MnPdCoCu5 (Pmm2)

This crystal was modelled from MnFeCoNi5 (Pmm2; itself made from Ni3Fe by substitution) by replacing Fe by Pd, then replacing Ni by Cu.

PBEsol: plane-wave DFT (VASP), gave the structure
PET-OMat-S: machine-learned potential, relaxed for itself

Computing times, on virtual CPUs of a shared server
Method | k-points | One run
PBEsol (VASP) | 10×10×5 | 2 min on 12 CPUs
PET-OMat-S | n/a | under 1 s on 1 CPU
One run is the wall time to compute the 8-atom cell from scratch, at fixed geometry with those k-points, plus any analysis of its bands, orbitals and charges, which differs between methods.

The density of states is a broadened average over interpolated bands, and can be 20% or more from the value at the Fermi level itself. The formation energy's elemental references include antiferromagnetic fcc Mn. The spins were started parallel, and another order may lie lower.

The crystal is orthorhombic (Pmm2). Its primitive cell in JSON:
{"lattice_angstrom": [[0.0, 3.6557, 0.0], [3.585, 0.0, 0.0], [0.0, 0.0, -7.252]], "species": ["Mn", "Pd", "Co", "Cu", "Cu", "Cu", "Cu", "Cu"], "fractional": [[0.0, 0.0, 0.9924], [0.0, 0.0, 0.5017], [0.0, 0.5, 0.761], [0.5, 0.0, 0.754], [0.5, 0.5, 0.9981], [0.0, 0.5, 0.2432], [0.5, 0.0, 0.2466], [0.5, 0.5, 0.503]]}

Property | PBEsol | PET-OMat-S
Formation energy (eV/atom) | 0.061 | 0.032
Spin moment per atom (μB) | 0.64 | n/a
Volume per atom (Å³) | 11.88 | 12.40
Bulk modulus (GPa) | n/a | 139
Density of states at E_F (states/eV per atom) | 0.62 | n/a

It has no band gap in PBEsol, and the states at the Fermi level are mainly Co d and Cu d.

At 0 K, PET-OMat-S finds no imaginary vibration in a supercell of 32 atoms. In PBEsol it is unstable against its elements.